Mg2Zn2Se3Te (Pm)

Mg2Zn2Se3Te was modelled from Cd2Zn2Se3Te (Pm; itself made from CdSe by substitution) by replacing Cd by Mg.

Structure relaxed by PBEsol in the program GPAW. Also run on that structure: the hybrid HSE06 (VASP). Relaxed separately: the machine-learned potential PET-OMAD-S.

Computing times, on virtual CPUs of a shared server
Method | k-points | One run
PBEsol (GPAW) | 4×6×4 | 7.3 min on 2 CPUs
HSE06 (VASP) | 2×4×2 | not given
PET-OMAD-S | n/a | under 1 s on 1 CPU
One run is the wall time to compute the 8-atom cell from scratch, at fixed geometry with those k-points, plus any analysis of its bands, orbitals and charges, which differs between methods.

Spin-orbit coupling is left out of the properties listed below, though the crystal holds Te.

Band gap (eV): PBEsol gives 1.38, HSE06 gives 2.44
Formation energy (eV/atom): PBEsol gives −0.851, PET-OMAD-S gives −0.854
Volume per atom (Å³): PBEsol gives 25.67, PET-OMAD-S gives 25.71
Bulk modulus (GPa): PET-OMAD-S gives 49
Harmonic-mean electron mass (m_e): PBEsol gives 0.128
Harmonic-mean hole mass (m_e): PBEsol gives 0.29

In PBEsol the gap is direct; the conduction edge is mainly Zn s and Se s. Local-orbital vdW-DF in the program SIESTA disagrees on the volume per atom, giving 28.50 Å³.

At 0 K, PET-OMAD-S finds no imaginary vibration in a supercell of 32 atoms.

The crystal is monoclinic (Pm). Its primitive cell in fractional coordinates:
a, b, c = 6.813, 4.176, 7.218 Å; α, β, γ = 90°, 89.99°, 90°
Zn 0.9923 0 0.6528
Zn 0.9902 0.5 0.1792
Se 0.6337 0 0.6599
Se 0.1096 0 0.3308
Se 0.6305 0.5 0.1749
Mg 0.5296 0.5 0.8351
Mg 0.4913 0 0.3326
Te 0.1193 0.5 0.8346